Relaxed structures: PdMoTe4

Hydrostatic pressure was applied to PdMoTe4. The atoms and the lattice relaxed at each pressure.

PdMoTe4 (P-3m1), at 0.5 GPa, relaxed in rev-vdW-DF2 (VASP):
{"group": "P-3m1", "cell": {"a": 3.827, "c": 11.853}, "sites": [["Mo", "1a", 0, 0, 0], ["Pd", "1b", 0, 0, 0.5], ["Te", "2d", "1/3", "2/3", 0.1415], ["Te", "2d", "1/3", "2/3", 0.6267]]}

PdMoTe4 (P-3m1), at 1 GPa, relaxed in rev-vdW-DF2 (VASP):
{"group": "P-3m1", "cell": {"a": 3.821, "c": 11.777}, "sites": [["Mo", "1a", 0, 0, 0], ["Pd", "1b", 0, 0, 0.5], ["Te", "2d", "1/3", "2/3", 0.1423], ["Te", "2d", "1/3", "2/3", 0.6275]]}

PdMoTe4 (P-3m1), at 1.5 GPa, relaxed in rev-vdW-DF2 (VASP):
{"group": "P-3m1", "cell": {"a": 3.815, "c": 11.713}, "sites": [["Mo", "1a", 0, 0, 0], ["Pd", "1b", 0, 0, 0.5], ["Te", "2d", "1/3", "2/3", 0.143], ["Te", "2d", "1/3", "2/3", 0.6282]]}

PdMoTe4 (P-3m1), at 2 GPa, relaxed in rev-vdW-DF2 (VASP):
{"group": "P-3m1", "cell": {"a": 3.808, "c": 11.658}, "sites": [["Mo", "1a", 0, 0, 0], ["Pd", "1b", 0, 0, 0.5], ["Te", "2d", "1/3", "2/3", 0.1436], ["Te", "2d", "1/3", "2/3", 0.6288]]}
